Magnetic moments of Eu4PdSn (F-43m)

The starting structure is that of Dy4PdCd (F-43m), with Dy replaced by Eu, and Cd replaced by Sn.

VASP relaxed the atoms and the lattice in PBE+U, with PBE PAW potentials (Pd, Sn_d, Eu), a 520 eV cutoff, Gaussian smearing of 0.1 eV, U = 6 eV on Eu f and 3×3×3 k-points along the computed cell's own vectors. The spins are collinear and spin–orbit coupling is left out, so no moment has an orbital part. An atom's moment is the part within a sphere round it, so the atoms' moments needn't add up to the cell's.

Computing times, on virtual CPUs of a shared server
Method | k-points | Work | Runs | Total CPU time
PBE+U (VASP) | 3×3×3 | 1 cell of 24 atoms, relaxed | 4 | 25 h
A total includes any relaxation, mostly from another method's geometry, and further runs for band edges, spin states, other properties or references, whose cells and meshes can differ.

The PBE+U formation energy is against the pure elements, each relaxed by the same method, and has no fitted corrections. In a test on known compounds, such values lay typically 0.05 eV per atom from measured enthalpies, and over 0.18 in one case of ten. It doesn't show whether the crystal is stable against other compounds.

Property | Method and value
Net spin moment of the 24-atom cell | PBE+U gives 117.98 μB
Formation energy | PBE+U gives −0.467 eV/atom
Volume | PBE+U gives 33.66 Å³ per atom

In PBE+U the state given has parallel spins, and no gap or one of under 0.1 eV. Its spins started with sizes of 7 μB on Eu. The crystal was relaxed from a start with parallel spins. No other order was tried, so the true one is left open. The relaxation kept the symmetry of the atoms and their starting spins. Any distortions of under 0.02 Å were then averaged out.

The crystal is cubic (F-43m). Its 24-atom cell in fractional coordinates:
a, b, c = 10.454, 10.454, 10.454 Å; α, β, γ = 60°, 60°, 60°
Pd 0.0764 0.6412 0.6412
Pd 0.6412 0.0764 0.6412
Pd 0.6412 0.6412 0.0764
Pd 0.6412 0.6412 0.6412
Sn 0.7521 0.0826 0.0826
Sn 0.0826 0.7521 0.0826
Sn 0.0826 0.0826 0.7521
Sn 0.0826 0.0826 0.0826
Eu 0.4451 0.8516 0.8516
Eu 0.8516 0.4451 0.8516
Eu 0.8516 0.8516 0.4451
Eu 0.8516 0.8516 0.8516
Eu 0.3002 0.6998 0.6998
Eu 0.6998 0.3002 0.3002
Eu 0.3002 0.6998 0.3002
Eu 0.6998 0.3002 0.6998
Eu 0.3002 0.3002 0.6998
Eu 0.6998 0.6998 0.3002
Eu 0.4413 0.0587 0.0587
Eu 0.0587 0.4413 0.4413
Eu 0.4413 0.0587 0.4413
Eu 0.0587 0.4413 0.0587
Eu 0.4413 0.4413 0.0587
Eu 0.0587 0.0587 0.4413

Spin moments in μB, in the same order of atoms:
PBE+U: −0.05 −0.05 −0.05 −0.05 −0.02 −0.02 −0.02 −0.02 6.78 6.78 6.78 6.78 6.80 6.80 6.80 6.80 6.80 6.80 6.84 6.84 6.84 6.84 6.84 6.84